Computed properties of Mn3Fe5 (Cmm2)

The starting structure is that of Fe (Im-3m), with 3/8 of the Fe replaced by Mn in one ordered arrangement.

How was it computed?
The geometry is from PBEsol (Quantum ESPRESSO, 40 Ry cutoff) under symmetry constraints. Single-point runs followed with LDA (VASP). Values from the machine-learned potential MACE-MPA-0 follow a separate relaxation.

Computing times, on virtual CPUs of a shared server
Method | k-points | One run
PBEsol (Quantum ESPRESSO) | 15×15×2 | 11 min on 16 CPUs
LDA (VASP) | 15×15×2 | not given
MACE-MPA-0 | n/a | under 1 s on 1 CPU
One run is the wall time to compute the 8-atom cell from scratch, at fixed geometry with those k-points, plus any analysis of its bands, orbitals and charges, which differs between methods.

The density of states is a broadened average over interpolated bands, and can be 20% or more from the value at the Fermi level itself. The formation energy's elemental references include antiferromagnetic fcc Mn. The spins were started parallel, and another order may lie lower. The k-mesh alone can make changes of about 3% in the density of states, so its trend here is hardly resolved.

Where are the atoms?
The crystal is orthorhombic (Cmm2). Its primitive cell in extended XYZ format, in Å:
8
Lattice="1.3804 0 -1.9653 1.3804 0 1.9653 0 -15.8655 0" pbc="T T T"
Mn 0 -0.035 0
Mn 0 -7.933 0
Mn 1.38 -1.95 0
Fe 1.38 -13.903 0
Fe 0 -11.898 0
Fe 1.38 -9.902 0
Fe 1.38 -5.955 0
Fe 0 -3.953 0

What does the calculation predict?
Formation energy (eV/atom): PBEsol gives 0.050, MACE-MPA-0 gives 0.025
Spin moment per atom (μB): PBEsol gives 1.63, LDA gives 1.50
Volume per atom (Å³): PBEsol gives 10.76, MACE-MPA-0 gives 11.19
Bulk modulus (GPa): MACE-MPA-0 gives 131
Density of states at E_F (states/eV per atom): PBEsol gives 1.20, LDA gives 1.41

It has no band gap in PBEsol, and the states at the Fermi level are mainly Mn d and Fe d.

What is known of its stability?
At 0 K, MACE-MPA-0 finds no imaginary vibration at the zone centre. In PBEsol it is unstable against its elements.